Relaxed structures: MgScCu2

In MgScCu2, every Cu atom was replaced by Zn, Ag or Au. Each began in the structure of MgScCu2, and the atoms and the lattice relaxed within its symmetry.

MgScCu2 (Fm-3m), relaxed in rSCAN (VASP):
{"group": "Fm-3m", "cell": {"a": 6.343}, "sites": [["Cu", "8c", 0.25, 0.25, 0.25], ["Mg", "4b", 0, 0, 0.5], ["Sc", "4a", 0, 0, 0]]}

MgScCu2 (Fm-3m), relaxed in r2SCAN-L (VASP):
{"group": "Fm-3m", "cell": {"a": 6.35}, "sites": [["Cu", "8c", 0.25, 0.25, 0.25], ["Mg", "4b", 0, 0, 0.5], ["Sc", "4a", 0, 0, 0]]}

MgScCu2 (Fm-3m), relaxed in HSEsol (our DFT code):
{"group": "Fm-3m", "cell": {"a": 6.342}, "sites": [["Cu", "8c", 0.25, 0.25, 0.25], ["Mg", "4b", 0, 0, 0.5], ["Sc", "4a", 0, 0, 0]]}

MgScZn2 (Fm-3m), relaxed in r2SCAN (our DFT code):
{"group": "Fm-3m", "cell": {"a": 6.537}, "sites": [["Mg", "4b", 0, 0, 0.5], ["Sc", "4a", 0, 0, 0], ["Zn", "8c", 0.25, 0.25, 0.25]]}

MgScZn2 (Fm-3m), relaxed in PBEsol (our DFT code):
{"group": "Fm-3m", "cell": {"a": 6.494}, "sites": [["Mg", "4b", 0, 0, 0.5], ["Sc", "4a", 0, 0, 0], ["Zn", "8c", 0.25, 0.25, 0.25]]}

MgScZn2 (Fm-3m), relaxed in LDA (GPAW):
{"group": "Fm-3m", "cell": {"a": 6.395}, "sites": [["Mg", "4b", 0, 0, 0.5], ["Sc", "4a", 0, 0, 0], ["Zn", "8c", 0.25, 0.25, 0.25]]}

MgScZn2 (Fm-3m), relaxed in rSCAN (VASP):
{"group": "Fm-3m", "cell": {"a": 6.531}, "sites": [["Mg", "4b", 0, 0, 0.5], ["Sc", "4a", 0, 0, 0], ["Zn", "8c", 0.25, 0.25, 0.25]]}

MgScZn2 (Fm-3m), relaxed in r2SCAN-L (VASP):
{"group": "Fm-3m", "cell": {"a": 6.531}, "sites": [["Mg", "4b", 0, 0, 0.5], ["Sc", "4a", 0, 0, 0], ["Zn", "8c", 0.25, 0.25, 0.25]]}

MgScZn2 (Fm-3m), relaxed in HSEsol (our DFT code):
{"group": "Fm-3m", "cell": {"a": 6.519}, "sites": [["Mg", "4b", 0, 0, 0.5], ["Sc", "4a", 0, 0, 0], ["Zn", "8c", 0.25, 0.25, 0.25]]}

MgScZn2 (Fm-3m), relaxed in HSE06 (our DFT code):
{"group": "Fm-3m", "cell": {"a": 6.592}, "sites": [["Mg", "4b", 0, 0, 0.5], ["Sc", "4a", 0, 0, 0], ["Zn", "8c", 0.25, 0.25, 0.25]]}

MgScAg2 (Fm-3m), relaxed in r2SCAN (our DFT code):
{"group": "Fm-3m", "cell": {"a": 6.711}, "sites": [["Ag", "8c", 0.25, 0.25, 0.25], ["Mg", "4b", 0, 0, 0.5], ["Sc", "4a", 0, 0, 0]]}

MgScAg2 (Fm-3m), relaxed in rSCAN (VASP):
{"group": "Fm-3m", "cell": {"a": 6.709}, "sites": [["Ag", "8c", 0.25, 0.25, 0.25], ["Mg", "4b", 0, 0, 0.5], ["Sc", "4a", 0, 0, 0]]}

MgScAg2 (Fm-3m), relaxed in r2SCAN-L (VASP):
{"group": "Fm-3m", "cell": {"a": 6.726}, "sites": [["Ag", "8c", 0.25, 0.25, 0.25], ["Mg", "4b", 0, 0, 0.5], ["Sc", "4a", 0, 0, 0]]}

MgScAg2 (Fm-3m), relaxed in HSEsol (our DFT code):
{"group": "Fm-3m", "cell": {"a": 6.675}, "sites": [["Ag", "8c", 0.25, 0.25, 0.25], ["Mg", "4b", 0, 0, 0.5], ["Sc", "4a", 0, 0, 0]]}

MgScAg2 (Fm-3m), relaxed in HSE06 (our DFT code):
{"group": "Fm-3m", "cell": {"a": 6.752}, "sites": [["Ag", "8c", 0.25, 0.25, 0.25], ["Mg", "4b", 0, 0, 0.5], ["Sc", "4a", 0, 0, 0]]}

MgScAu2 (Fm-3m), relaxed in rSCAN (VASP):
{"group": "Fm-3m", "cell": {"a": 6.651}, "sites": [["Au", "8c", 0.25, 0.25, 0.25], ["Mg", "4b", 0, 0, 0.5], ["Sc", "4a", 0, 0, 0]]}

MgScAu2 (Fm-3m), relaxed in r2SCAN-L (VASP):
{"group": "Fm-3m", "cell": {"a": 6.674}, "sites": [["Au", "8c", 0.25, 0.25, 0.25], ["Mg", "4b", 0, 0, 0.5], ["Sc", "4a", 0, 0, 0]]}

MgScAu2 (Fm-3m), relaxed in HSEsol (our DFT code):
{"group": "Fm-3m", "cell": {"a": 6.604}, "sites": [["Au", "8c", 0.25, 0.25, 0.25], ["Mg", "4b", 0, 0, 0.5], ["Sc", "4a", 0, 0, 0]]}

MgScAu2 (Fm-3m), relaxed in HSE06 (our DFT code):
{"group": "Fm-3m", "cell": {"a": 6.667}, "sites": [["Au", "8c", 0.25, 0.25, 0.25], ["Mg", "4b", 0, 0, 0.5], ["Sc", "4a", 0, 0, 0]]}

MgScAg2 (Fm-3m), held on the lattice of MgScCu2, relaxed in r2SCAN (our DFT code):
{"group": "Fm-3m", "cell": {"a": 6.347}, "sites": [["Ag", "8c", 0.25, 0.25, 0.25], ["Mg", "4b", 0, 0, 0.5], ["Sc", "4a", 0, 0, 0]]}

MgScAg2 (Fm-3m), held on the lattice of MgScCu2, relaxed in PBEsol (our DFT code):
{"group": "Fm-3m", "cell": {"a": 6.307}, "sites": [["Ag", "8c", 0.25, 0.25, 0.25], ["Mg", "4b", 0, 0, 0.5], ["Sc", "4a", 0, 0, 0]]}

MgScAg2 (Fm-3m), held on the lattice of MgScCu2, relaxed in LDA (GPAW):
{"group": "Fm-3m", "cell": {"a": 6.22}, "sites": [["Ag", "8c", 0.25, 0.25, 0.25], ["Mg", "4b", 0, 0, 0.5], ["Sc", "4a", 0, 0, 0]]}

MgScAg2 (Fm-3m), held on the lattice of MgScCu2, relaxed in rSCAN (VASP):
{"group": "Fm-3m", "cell": {"a": 6.343}, "sites": [["Ag", "8c", 0.25, 0.25, 0.25], ["Mg", "4b", 0, 0, 0.5], ["Sc", "4a", 0, 0, 0]]}

MgScAg2 (Fm-3m), held on the lattice of MgScCu2, relaxed in r2SCAN-L (VASP):
{"group": "Fm-3m", "cell": {"a": 6.35}, "sites": [["Ag", "8c", 0.25, 0.25, 0.25], ["Mg", "4b", 0, 0, 0.5], ["Sc", "4a", 0, 0, 0]]}

MgScAg2 (Fm-3m), held on the lattice of MgScCu2, relaxed in HSEsol (our DFT code):
{"group": "Fm-3m", "cell": {"a": 6.342}, "sites": [["Ag", "8c", 0.25, 0.25, 0.25], ["Mg", "4b", 0, 0, 0.5], ["Sc", "4a", 0, 0, 0]]}

MgScAg2 (Fm-3m), held on the lattice of MgScCu2, relaxed in HSE06 (our DFT code):
{"group": "Fm-3m", "cell": {"a": 6.414}, "sites": [["Ag", "8c", 0.25, 0.25, 0.25], ["Mg", "4b", 0, 0, 0.5], ["Sc", "4a", 0, 0, 0]]}
